Relaxed structures: Sc2AlSi2

In Sc2AlSi2, a fraction x of the Al atoms was replaced by In. Every composition used one cell of 10 atoms with 2 of these sites, and the atoms and the lattice relaxed.

Sc2AlSi2 (P4/mbm), relaxed in r2SCAN (VASP):
{"group": "P4/mbm", "cell": {"a": 6.578, "c": 4.013}, "sites": [["Al", "2b", 0, 0, 0.5], ["Sc", "4g", 0.1762, 0.6762, 0], ["Si", "4h", 0.1261, 0.3739, 0.5]]}

Sc2AlSi2 (P4/mbm), relaxed in PBEsol (VASP):
{"group": "P4/mbm", "cell": {"a": 6.551, "c": 3.965}, "sites": [["Al", "2b", 0, 0, 0.5], ["Sc", "4g", 0.1755, 0.6755, 0], ["Si", "4h", 0.1266, 0.3734, 0.5]]}

Sc2AlSi2 (P4/mbm), relaxed in SCAN+rVV10 (VASP):
{"group": "P4/mbm", "cell": {"a": 6.555, "c": 4.007}, "sites": [["Al", "2b", 0, 0, 0.5], ["Sc", "4g", 0.176, 0.676, 0], ["Si", "4h", 0.1267, 0.3733, 0.5]]}

Sc4AlInSi4 (P4/m), relaxed in PBEsol (VASP):
{"group": "P4/m", "cell": {"a": 6.687, "c": 3.934}, "sites": [["Al", "1d", 0.5, 0.5, 0.5], ["In", "1b", 0, 0, 0.5], ["Sc", "4j", 0.1769, 0.6745, 0], ["Si", "4k", 0.1336, 0.3862, 0.5]]}

Sc4AlInSi4 (P4/m), relaxed in SCAN+rVV10 (VASP):
{"group": "P4/m", "cell": {"a": 6.696, "c": 3.972}, "sites": [["Al", "1d", 0.5, 0.5, 0.5], ["In", "1b", 0, 0, 0.5], ["Sc", "4j", 0.1762, 0.6753, 0], ["Si", "4k", 0.1343, 0.3872, 0.5]]}

Sc4AlInSi4 (P4/m), relaxed in LDA (SIESTA):
{"group": "P4/m", "cell": {"a": 6.64, "c": 3.89}, "sites": [["Al", "1d", 0.5, 0.5, 0.5], ["In", "1b", 0, 0, 0.5], ["Sc", "4j", 0.1765, 0.6747, 0], ["Si", "4k", 0.1341, 0.3862, 0.5]]}

Sc2InSi2 (P4/mbm), relaxed in PBEsol (VASP):
{"group": "P4/mbm", "cell": {"a": 6.842, "c": 3.891}, "sites": [["In", "2b", 0, 0, 0.5], ["Sc", "4g", 0.1766, 0.6766, 0], ["Si", "4h", 0.1202, 0.3798, 0.5]]}
